Relaxed structures: La3CuPbS7

In La3CuPbS7, every Pb atom was replaced by Si, Ge, Zr or Hf. Each began in the structure of La3CuPbS7, and the atoms and the lattice relaxed within its symmetry.

La3CuPbS7 (P63), relaxed in PBEsol:
{"group": "P6_3", "cell": {"a": 10.238, "c": 6.029}, "sites": [["Cu", "2a", 0, 0, 0.035], ["La", "6c", 0.1355, 0.3563, 0.0014], ["Pb", "2b", "1/3", "2/3", 0.4298], ["S", "2b", "1/3", "2/3", 0.8356], ["S", "6c", 0.0799, 0.5698, 0.25], ["S", "6c", 0.0968, 0.2503, 0.5236]]}

La3CuSiS7 (P63), relaxed in PBEsol:
{"group": "P6_3", "cell": {"a": 10.216, "c": 5.76}, "sites": [["Cu", "2a", 0, 0, 0.0245], ["La", "6c", 0.1248, 0.3572, 0.0039], ["S", "2b", "1/3", "2/3", 0.7856], ["S", "6c", 0.086, 0.2484, 0.5151], ["S", "6c", 0.1125, 0.588, 0.2794], ["Si", "2b", "1/3", "2/3", 0.4199]]}

La3CuSiS7 (P63), relaxed in HSE06:
{"group": "P6_3", "cell": {"a": 10.348, "c": 5.82}, "sites": [["Cu", "2a", 0, 0, 0.027], ["La", "6c", 0.1222, 0.3565, 0.0049], ["S", "2b", "1/3", "2/3", 0.7791], ["S", "6c", 0.0842, 0.2486, 0.5172], ["S", "6c", 0.1168, 0.5912, 0.2781], ["Si", "2b", "1/3", "2/3", 0.4185]]}

La3CuZrS7 (P63), relaxed in r2SCAN:
{"group": "P6_3", "cell": {"a": 9.993, "c": 6.694}, "sites": [["Cu", "2a", 0, 0, 0.0929], ["La", "6c", 0.1617, 0.3638, 0.973], ["S", "2b", "1/3", "2/3", 0.7812], ["S", "6c", 0.0887, 0.5573, 0.2443], ["S", "6c", 0.1162, 0.2561, 0.5619], ["Zr", "2b", "1/3", "2/3", 0.4136]]}

La3CuHfS7 (P63), relaxed in r2SCAN (doubtful: it relaxed to a cell whose proportions differ from the given one's by over 8%):
{"group": "P6_3", "cell": {"a": 10.072, "c": 6.558}, "sites": [["Cu", "2a", 0, 0, 0.0841], ["Hf", "2b", "1/3", "2/3", 0.414], ["La", "6c", 0.1522, 0.3626, 0.9768], ["S", "2b", "1/3", "2/3", 0.7829], ["S", "6c", 0.0912, 0.564, 0.2493], ["S", "6c", 0.1094, 0.254, 0.5553]]}

La3CuHfS7 (P63), relaxed in HSE06 (doubtful: it relaxed to a cell whose proportions differ from the given one's by over 8%):
{"group": "P6_3", "cell": {"a": 10.03, "c": 6.584}, "sites": [["Cu", "2a", 0, 0, 0.0917], ["Hf", "2b", "1/3", "2/3", 0.4134], ["La", "6c", 0.1534, 0.3628, 0.9757], ["S", "2b", "1/3", "2/3", 0.7825], ["S", "6c", 0.0913, 0.564, 0.2458], ["S", "6c", 0.1117, 0.2572, 0.5577]]}
